Relaxed structures: Ta6Nb

Films of Ta6Nb were cut with (10-10), (11-20) or (10-11) faces. Each has the bulk's composition, and bare surfaces. Indices refer to the conventional cell of the ordered crystal (R-3). On the cubic axes of the simpler crystal in which Nb and Ta aren't told apart, (10-10) is of the type {541}, (11-20) is of the type {321} and (10-11) is of the type {653}. The in-plane lattice was held at the bulk's, and all atoms relaxed.

The (10-10) surface of Ta6Nb (R-3), 10.6 Å film, relaxed in r2SCAN:
21
Lattice="2.8643 0 0 0 12.3634 0 0 0 23.1206" pbc="T T F"
Ta 0.875 1.656 6.692
Ta 1.93 11.511 7.112
Ta 0.031 8.878 7.61
Nb 0.912 6.252 8.005
Ta 1.906 3.535 8.493
Ta 2.841 0.885 9.082
Ta 0.972 10.576 9.557
Ta 1.881 7.917 10.041
Ta 0.006 5.313 10.498
Ta 0.97 2.702 11.049
Nb 1.91 0 11.56
Ta 2.849 9.661 12.071
Ta 0.948 7.051 12.622
Ta 1.938 4.446 13.08
Ta 2.847 1.787 13.564
Ta 0.978 11.478 14.038
Ta 1.913 8.829 14.628
Nb 0.043 6.111 15.116
Ta 0.924 3.485 15.51
Ta 1.889 0.852 16.008
Ta 0.08 10.708 16.428

The (10-10) surface of Ta6Nb (R-3), 10.6 Å film, relaxed in PBEsol:
21
Lattice="2.8432 0 0 0 12.2702 0 0 0 23.1206" pbc="T T F"
Ta 0.864 1.651 6.72
Ta 1.905 11.421 7.141
Ta 0.028 8.809 7.635
Nb 0.906 6.209 8.041
Ta 1.895 3.519 8.497
Ta 2.815 0.883 9.096
Ta 0.962 10.502 9.577
Ta 1.875 7.863 10.059
Ta 0.001 5.273 10.502
Ta 0.952 2.679 11.045
Nb 1.895 0 11.56
Ta 2.839 9.591 12.076
Ta 0.947 6.998 12.618
Ta 1.915 4.407 13.061
Ta 2.829 1.768 13.543
Ta 0.976 11.388 14.024
Ta 1.896 8.751 14.623
Nb 0.042 6.062 15.08
Ta 0.919 3.462 15.486
Ta 1.885 0.849 15.979
Ta 0.084 10.619 16.401

The (11-20) surface of Ta6Nb (R-3), 12.3 Å film, relaxed in r2SCAN:
14
Lattice="2.8643 0 0 -0.9548 7.138 0 0 0 24.3939" pbc="T T F"
Ta 0.19 3.123 6.708
Ta 1.91 5.542 7.401
Ta 1.892 1.012 8.203
Nb 0.996 3.561 9.177
Ta 0.032 6.13 9.973
Ta 0.036 1.516 10.878
Ta 1.895 4.071 11.75
Ta 0.97 6.636 12.644
Ta 0.919 2.053 13.516
Ta -0.032 4.577 14.421
Nb 2.823 0.008 15.217
Ta 1.927 2.557 16.191
Ta 0.955 5.165 16.993
Ta 0.764 0.446 17.686

The (11-20) surface of Ta6Nb (R-3), 12.3 Å film, relaxed in PBEsol:
14
Lattice="2.8432 0 0 -0.9477 7.0842 0 0 0 24.3939" pbc="T T F"
Ta 0.173 3.104 6.746
Ta 1.911 5.511 7.438
Ta 1.882 1.006 8.225
Nb 0.987 3.539 9.199
Ta 0.025 6.086 9.993
Ta 0.031 1.506 10.886
Ta 1.884 4.045 11.761
Ta 0.959 6.581 12.633
Ta 0.917 2.036 13.508
Ta -0.025 4.54 14.401
Nb 2.804 0.003 15.195
Ta 1.908 2.536 16.169
Ta 0.932 5.115 16.956
Ta 0.774 0.438 17.648

The (10-11) surface of Ta6Nb (R-3), 8.2 Å film, relaxed in r2SCAN:
21
Lattice="7.2016 0 0 -3.4109 6.3426 0 0 0 20.889" pbc="T T F"
Ta 1.807 1.483 6.798
Ta -1.141 4.997 7.155
Ta -0.819 2.042 7.418
Nb 3.482 5.682 7.678
Ta 3.826 2.931 8.12
Ta 4.165 0.16 8.446
Ta 1.138 3.613 8.741
Ta 1.513 0.798 9.337
Ta -1.522 4.355 9.713
Ta 6.074 1.519 10.077
Nb 3.031 5.072 10.445
Ta 3.399 2.282 10.812
Ta 0.383 5.788 11.176
Ta 0.758 3.003 11.552
Ta 1.133 0.187 12.148
Ta -1.893 3.64 12.443
Ta 5.647 0.869 12.769
Nb 2.58 4.461 13.211
Ta 3.09 1.759 13.471
Ta 0.001 5.146 13.734
Ta 0.464 2.318 14.091

The (10-11) surface of Ta6Nb (R-3), 8.2 Å film, relaxed in PBEsol:
21
Lattice="7.1473 0 0 -3.3852 6.2948 0 0 0 20.889" pbc="T T F"
Ta 1.789 1.44 6.815
Ta -1.147 4.945 7.164
Ta -0.808 2.045 7.434
Nb 3.446 5.641 7.718
Ta 3.79 2.899 8.123
Ta 4.124 0.151 8.459
Ta 1.128 3.584 8.756
Ta 1.499 0.789 9.348
Ta -1.515 4.32 9.718
Ta 6.028 1.511 10.081
Nb 3.008 5.033 10.445
Ta 3.373 2.261 10.808
Ta 0.384 5.746 11.171
Ta 0.755 2.983 11.541
Ta 1.126 0.188 12.133
Ta -1.87 3.621 12.43
Ta 5.611 0.873 12.766
Nb 2.57 4.425 13.171
Ta 3.063 1.727 13.455
Ta 0.016 5.122 13.725
Ta 0.465 2.332 14.074
